Computed properties of Hf2ZrVSe8 (C2/m)

This crystal was modelled from Hf3TiSe8 (R-3m) by replacing 33.3% of the Hf by Zr in an ordered pattern, then replacing Ti by V.

Method
VASP relaxed the cell in rev-vdW-DF2, with PBE PAW potentials (V_sv, Se, Zr_sv, Hf_pv), a 500 eV cutoff, Gaussian smearing of 0.1 eV. A copy was also relaxed with r2SCAN+rVV10 (VASP).

Computing times, on virtual CPUs of a shared AMD EPYC server
Method | k-points | One run
rev-vdW-DF2 (VASP) | 5×5×5 | not given
r2SCAN+rVV10 (VASP) | 5×5×5 | not given
HSE06 (VASP) | 3×3×3 | not given
PBEsol+DMFT (w2dynamics) | 6×6×6 | 23 min on 8 CPUs
One run is the wall time to compute the 12-atom cell from scratch, at fixed geometry with those k-points, plus any analysis of its bands, orbitals and charges, which differs between methods. DMFT's k-points and times are for primitive cells, which can have fewer atoms, and one run covers its bands and all the iterations of its loop.

The density of states is a broadened average over interpolated bands, and can be 20% or more from the value at the Fermi level itself. The spins were started parallel, and another order may lie lower.

Properties
Formation energy (eV/atom): rev-vdW-DF2 gives −1.138, r2SCAN+rVV10 gives −1.335
Spin moment per atom (μB): rev-vdW-DF2 gives 0.10, r2SCAN+rVV10 gives 0.10
Volume per atom (Å³): rev-vdW-DF2 gives 24.42, r2SCAN+rVV10 gives 24.91
Density of states within 0.4 eV of E_F (states/eV per atom): rev-vdW-DF2 gives 0.39, r2SCAN+rVV10 gives 0.30

It has no band gap in rev-vdW-DF2, and the states at the Fermi level are mainly V d and Se p. Dynamical mean-field theory (PBEsol+DMFT in w2dynamics; U = 4.9 eV and J = 0.64 eV on V d; a static U of 3 eV on Se p) describes the paramagnet at 600 K. Such results depend on U and J, and some true Mott insulators stay metals. The paramagnet is a metal whose quasiparticles are damped, so its mass enhancement is rough. It has a mass enhancement of 2.0 and unscreened d moments of up to 1.2 μB.

Structure
The crystal is monoclinic (C2/m). Its primitive cell in POSCAR format:
Hf2ZrVSe8
1.0
3.6547 2.1136 6.3241
-3.6547 2.1136 6.3241
0 -4.2254 6.324
V Se Zr Hf
1 8 1 2
Direct
0.5 0.5 0.5
0.2539 0.2539 0.2501
0.7461 0.7461 0.7499
0.7405 0.2636 0.7445
0.2595 0.7364 0.2555
0.7429 0.7429 0.2618
0.2571 0.2571 0.7382
0.2636 0.7405 0.7445
0.7364 0.2595 0.2555
0 0 0.5
0.5 0 0
0 0.5 0